Relaxed structures: Si3C2Ge

Films of Si3C2Ge with (010) faces were cut to different thicknesses. Each has the bulk's composition, and bare surfaces. Indices refer to the conventional cell of the ordered crystal (Cm). The in-plane lattice was held at the bulk's, and all atoms relaxed.

Si3C2Ge (Cm), relaxed in r2SCAN (VASP):
{"group": "Cm", "cell": {"a": 11.314, "b": 3.27, "c": 4.903, "beta": 115.34}, "sites": [["C", "2a", 0.1919, 0, 0.921], ["C", "2a", 0.313, 0, 0.843], ["Ge", "2a", 0.0149, 0, 0.5499], ["Si", "2a", 0.1742, 0.5, 0.1191], ["Si", "2a", 0.3236, 0.5, 0.6342], ["Si", "2a", 0.4823, 0, 0.1828]]}

Si3C2Ge (Cm), relaxed in PBEsol (Quantum ESPRESSO):
{"group": "Cm", "cell": {"a": 11.413, "b": 3.134, "c": 5.0, "beta": 115.65}, "sites": [["C", "2a", 0.1943, 0, 0.9227], ["C", "2a", 0.3103, 0, 0.8423], ["Ge", "2a", 0.0158, 0, 0.5648], ["Si", "2a", 0.1765, 0.5, 0.122], ["Si", "2a", 0.3215, 0.5, 0.6332], ["Si", "2a", 0.4817, 0, 0.1649]]}

The (010) surface of Si3C2Ge (Cm), 4.7 Å film, relaxed in r2SCAN (VASP):
18
Lattice="10.2262 0.0008 0 -0.0304 4.902 0 0 0 16.1134" pbc="T T F"
Si 1.887 0.427 6.35
Si 3.175 3.234 6.382
Ge 5.211 4.571 6.59
C 8.244 4.616 6.636
C 7.091 3.884 6.674
Si 10.033 4.169 6.769
Si 8.441 0.97 8.057
C 2.02 1.286 8.057
Si 4.857 1.507 8.057
Ge 0.227 2.205 8.057
C 3.141 2.289 8.057
Si 6.852 2.645 8.057
Si 10.033 4.169 9.344
C 7.091 3.884 9.44
Ge 5.211 4.571 9.523
C 8.244 4.616 9.478
Si 3.175 3.234 9.732
Si 1.887 0.427 9.763

The (010) surface of Si3C2Ge (Cm), 4.7 Å film, relaxed in PBEsol (Quantum ESPRESSO):
18
Lattice="10.2889 0.0012 0 -0.0304 4.9998 0 0 0 16.1134" pbc="T T F"
Si 1.913 0.44 6.361
Si 3.17 3.304 6.41
C 7.136 3.986 6.69
Ge 5.231 4.625 6.672
C 8.302 4.691 6.659
Si 10.115 4.264 6.799
Si 8.488 0.991 8.057
C 2.036 1.321 8.057
Si 4.888 1.568 8.057
Ge 0.231 2.233 8.057
C 3.147 2.319 8.057
Si 6.899 2.707 8.057
Si 10.115 4.264 9.315
C 7.136 3.986 9.424
Ge 5.231 4.625 9.442
C 8.302 4.691 9.455
Si 3.17 3.304 9.704
Si 1.913 0.44 9.752

The (010) surface of Si3C2Ge (Cm), 6.2 Å film, relaxed in r2SCAN (VASP):
24
Lattice="10.2262 0.0008 0 -0.0304 4.902 0 0 0 17.6701" pbc="T T F"
Si 1.881 0.424 6.431
Si 3.172 3.214 6.415
Ge 5.244 4.576 6.376
Si 10.02 4.113 6.479
C 7.064 3.922 6.595
C 8.276 4.624 6.556
Si 8.46 0.947 7.945
Si 4.871 1.467 7.924
Ge 0.193 2.275 7.949
Si 6.841 2.685 7.942
C 1.976 1.331 8.144
C 3.163 2.29 8.142
C 7.074 3.783 9.526
C 8.261 4.741 9.528
Si 1.743 0.234 9.728
Si 3.332 3.397 9.726
Si 9.968 3.918 9.746
Ge 5.291 4.727 9.721
C 1.966 1.471 11.075
C 3.178 2.172 11.114
Si 4.922 1.661 11.192
Si 6.979 2.875 11.239
Si 8.3 0.764 11.255
Ge 0.146 2.125 11.294

The (010) surface of Si3C2Ge (Cm), 6.2 Å film, relaxed in PBEsol (Quantum ESPRESSO):
24
Lattice="10.2889 0.0012 0 -0.0304 4.9998 0 0 0 17.6701" pbc="T T F"
Si 1.898 0.403 6.411
Si 3.213 3.286 6.396
Ge 5.262 4.673 6.626
C 8.319 4.706 6.642
C 7.109 4.006 6.667
Si 10.093 4.223 6.707
Ge 0.198 2.223 7.936
Si 8.471 0.967 8.002
Si 6.901 2.751 8.005
C 2.019 1.355 8.104
Si 4.9 1.571 8.056
C 3.152 2.341 8.109
C 7.148 3.856 9.567
Si 10.029 4.071 9.614
C 8.282 4.841 9.561
Si 1.772 0.251 9.665
Si 3.311 3.467 9.668
Ge 5.327 4.724 9.734
C 1.979 1.506 11.004
Si 4.964 1.723 10.963
Ge 0.133 2.172 11.044
C 3.19 2.205 11.028
Si 8.373 0.787 11.274
Si 7.027 2.904 11.259

The (010) surface of Si3C2Ge (Cm), 7.8 Å film, relaxed in r2SCAN (VASP):
30
Lattice="10.2262 0.0008 0 -0.0304 4.902 0 0 0 19.2268" pbc="T T F"
Ge 5.252 4.601 6.337
Si 1.882 0.4 6.366
Si 3.191 3.244 6.363
Si 10.021 4.117 6.526
C 8.271 4.639 6.626
C 7.071 3.926 6.678
Si 4.876 1.48 7.848
Ge 0.187 2.232 7.852
Si 8.428 0.952 8.012
Si 6.849 2.683 8.01
C 1.979 1.327 8.065
C 3.171 2.285 8.067
Si 1.758 0.247 9.613
Si 3.311 3.386 9.613
C 7.042 3.788 9.613
Si 10.003 3.9 9.613
Ge 5.243 4.745 9.613
C 8.27 4.734 9.613
Si 8.428 0.952 11.215
C 1.979 1.327 11.162
C 3.171 2.285 11.16
Si 6.849 2.683 11.217
Si 4.876 1.48 11.379
Ge 0.187 2.232 11.375
C 7.071 3.926 12.548
C 8.271 4.639 12.601
Si 10.021 4.117 12.701
Si 1.882 0.4 12.861
Si 3.191 3.244 12.864
Ge 5.252 4.601 12.89

The (010) surface of Si3C2Ge (Cm), 7.8 Å film, relaxed in PBEsol (Quantum ESPRESSO):
30
Lattice="10.2889 0.0012 0 -0.0304 4.9998 0 0 0 19.2268" pbc="T T F"
Si 1.899 0.401 6.399
Si 3.196 3.297 6.382
Ge 5.263 4.644 6.608
C 7.123 4.007 6.72
C 8.324 4.711 6.716
Si 10.108 4.211 6.768
Si 4.9 1.593 7.889
Ge 0.201 2.204 7.905
Si 6.907 2.748 8.048
Si 8.459 0.987 8.057
C 2.013 1.357 8.09
C 3.172 2.332 8.092
Si 1.789 0.254 9.613
Si 3.312 3.457 9.613
C 7.105 3.883 9.613
Si 10.05 4.048 9.613
Ge 5.283 4.808 9.613
C 8.287 4.836 9.613
C 2.013 1.357 11.137
C 3.172 2.332 11.135
Si 8.459 0.987 11.17
Si 6.907 2.748 11.179
Si 4.9 1.593 11.338
Ge 0.201 2.204 11.321
C 7.123 4.007 12.506
Si 10.108 4.211 12.459
C 8.324 4.711 12.511
Ge 5.263 4.644 12.619
Si 1.899 0.401 12.827
Si 3.196 3.297 12.845

The (010) surface of Si3C2Ge (Cm), 9.3 Å film, relaxed in r2SCAN (VASP):
36
Lattice="10.2262 0.0008 0 -0.0304 4.902 0 0 0 20.7835" pbc="T T F"
Ge 5.272 4.563 6.267
Si 1.898 0.411 6.378
Si 3.182 3.223 6.365
Si 10.011 4.133 6.401
C 7.068 3.918 6.592
C 8.278 4.642 6.553
Si 4.879 1.468 7.785
Ge 0.189 2.252 7.774
Si 8.434 0.953 7.939
Si 6.847 2.693 7.94
C 1.98 1.334 8.077
C 3.175 2.288 8.08
Si 10.008 3.904 9.505
Ge 5.234 4.746 9.531
Si 1.753 0.265 9.635
Si 3.303 3.38 9.637
C 7.032 3.79 9.558
C 8.28 4.742 9.556
Si 8.431 0.929 11.146
Si 6.851 2.717 11.148
C 1.934 1.339 11.226
C 3.182 2.29 11.228
Si 4.91 1.453 11.278
Ge 0.136 2.294 11.252
C 7.078 3.785 12.706
C 8.273 4.739 12.703
Si 1.749 0.242 12.843
Si 3.305 3.403 12.844
Si 9.977 3.919 12.999
Ge 5.287 4.703 13.01
C 1.971 1.466 14.191
C 3.18 2.19 14.23
Si 8.31 0.773 14.418
Si 4.914 1.681 14.382
Si 6.996 2.862 14.406
Ge 0.174 2.112 14.517

The (010) surface of Si3C2Ge (Cm), 9.3 Å film, relaxed in PBEsol (Quantum ESPRESSO):
36
Lattice="10.2889 0.0012 0 -0.0304 4.9998 0 0 0 20.7835" pbc="T T F"
Si 1.93 0.403 6.393
Si 3.203 3.279 6.383
Ge 5.278 4.647 6.469
C 7.121 4.009 6.672
Si 10.104 4.231 6.681
C 8.326 4.72 6.655
Ge 0.204 2.193 7.786
Si 4.907 1.551 7.853
Si 8.451 0.977 8.017
Si 6.89 2.769 8.015
C 2.024 1.355 8.088
C 3.183 2.329 8.096
Si 10.055 4.025 9.44
Si 1.776 0.267 9.621
Si 3.312 3.451 9.625
C 7.085 3.883 9.604
Ge 5.268 4.836 9.576
C 8.301 4.835 9.597
Si 8.472 0.952 11.158
C 1.956 1.382 11.18
Ge 0.139 2.336 11.208
C 3.171 2.334 11.186
Si 6.905 2.768 11.163
Si 4.926 1.524 11.344
C 7.153 3.855 12.695
C 8.312 4.829 12.687
Si 1.761 0.268 12.768
Si 3.291 3.476 12.766
Si 10.036 4.051 12.93
Ge 5.334 4.693 12.998
C 1.992 1.509 14.112
Si 4.975 1.731 14.103
C 3.197 2.22 14.128
Ge 0.149 2.146 14.315
Si 8.362 0.78 14.401
Si 7.06 2.903 14.391
